Relaxed structures: Au

Superlattices of Au and Ti were built with (0001) interfaces. Each has n planes of Au and then n of Ti, and n was varied. Each stands free: its atoms and lattice relaxed, so the two kinds of layer share one in-plane lattice. The two pure crystals are given unstrained, in the same structure.

TiAu (P-6m2), 1 + 1 superlattice, spin-polarized, unstable to distortion according to a learned potential, relaxed in PBE:
{"group": "P-6m2", "cell": {"a": 2.978, "c": 4.551}, "sites": [["Au", "1d", "1/3", "2/3", 0.5], ["Ti", "1a", 0, 0, 0]]}

TiAu (P-3m1), 2 + 2 superlattice, relaxed in PBE:
{"group": "P-3m1", "cell": {"a": 3.01, "c": 9.055}, "sites": [["Au", "2d", "1/3", "2/3", 0.3626], ["Ti", "2d", "1/3", "2/3", 0.8796]]}

TiAu (P-6m2), 3 + 3 superlattice, relaxed in PBE:
{"group": "P-6m2", "cell": {"a": 2.964, "c": 13.928}, "sites": [["Au", "1b", 0, 0, 0.5], ["Au", "2h", "1/3", "2/3", 0.322], ["Ti", "1c", "1/3", "2/3", 0], ["Ti", "2g", 0, 0, 0.1626]]}

TiAu (P-3m1), 4 + 4 superlattice, relaxed in PBE:
{"group": "P-3m1", "cell": {"a": 2.96, "c": 18.673}, "sites": [["Au", "2d", "1/3", "2/3", 0.3025], ["Au", "2d", "1/3", "2/3", 0.5651], ["Ti", "2d", "1/3", "2/3", 0.0642], ["Ti", "2d", "1/3", "2/3", 0.8162]]}
